Relaxed structures: YTaO4

Films of YTaO4 with (100) faces were cut to different thicknesses. Each has the bulk's composition, and bare surfaces. The in-plane lattice was held at the bulk's, and all atoms relaxed.

The (100) surface of YTaO4 (P21), 5.1 Å film, relaxed in PBEsol:
12
Lattice="5.1757 0 0 0 5.337 0 0 0 17.6502" pbc="T T F"
O 3.998 4.529 6.631
O 4.274 1.774 6.736
Y 2.836 3.035 7.614
Ta 4.713 0.362 7.852
O 1.17 1.593 8.443
O 1.123 4.481 8.398
O 3.758 4.426 9.207
O 3.711 1.538 9.253
Ta 2.125 0.32 9.798
Y 0.248 2.984 10.036
O 1.687 4.245 10.914
O 1.41 1.49 11.02

The (100) surface of YTaO4 (P21), 10.2 Å film, relaxed in PBEsol:
24
Lattice="5.1757 0 0 0 5.337 0 0 0 22.7383" pbc="T T F"
O 3.933 4.605 6.589
O 4.538 1.862 6.824
Y 2.845 2.988 7.565
Ta 4.783 0.31 7.842
O 1.164 4.441 8.404
O 1.289 1.5 8.625
O 3.758 4.344 9.123
O 3.693 1.44 9.152
Ta 2.23 0.225 9.947
Y 0.116 2.898 9.954
O 1.839 3.858 10.799
O 0.866 0.985 11.122
O 3.453 0.38 11.616
O 4.427 2.843 11.939
Ta 4.818 1.139 12.791
Y 2.704 3.803 12.785
O 1.171 2.357 13.615
O 1.105 5.261 13.586
O 3.877 5.201 14.114
O 3.752 2.26 14.334
Ta 2.195 1.054 14.897
Y 0.257 3.713 15.173
O 1.95 4.84 15.914
O 1.345 2.097 16.149

The (100) surface of YTaO4 (P21), 15.3 Å film, relaxed in PBEsol:
36
Lattice="5.1757 0 0 0 5.337 0 0 0 27.8263" pbc="T T F"
O 3.945 4.604 6.587
O 4.57 1.861 6.826
Y 2.866 2.984 7.567
Ta 4.809 0.303 7.835
O 1.188 4.438 8.39
O 1.312 1.498 8.64
O 3.717 1.432 9.145
O 3.789 4.342 9.118
Ta 2.26 0.218 9.943
Y 0.124 2.887 9.967
O 1.887 3.821 10.762
O 0.89 0.961 11.131
O 3.473 0.371 11.598
O 4.53 2.864 12
Ta 4.842 1.093 12.797
Y 2.647 3.727 12.766
O 1.101 5.211 13.609
O 1.218 2.245 13.749
O 3.806 5.138 14.077
O 3.688 2.172 14.217
Ta 2.254 0.954 15.03
Y 0.059 3.656 15.061
O 1.942 4.52 15.826
O 0.886 1.675 16.228
O 3.477 1.085 16.695
O 4.475 3.563 17.065
Ta 4.848 1.828 17.883
Y 2.712 4.496 17.86
O 1.129 0.615 18.682
O 1.201 3.042 18.708
O 3.9 0.549 19.186
O 3.776 2.945 19.436
Ta 2.222 1.743 19.991
Y 0.279 4.399 20.26
O 1.982 0.185 21
O 1.357 2.779 21.239
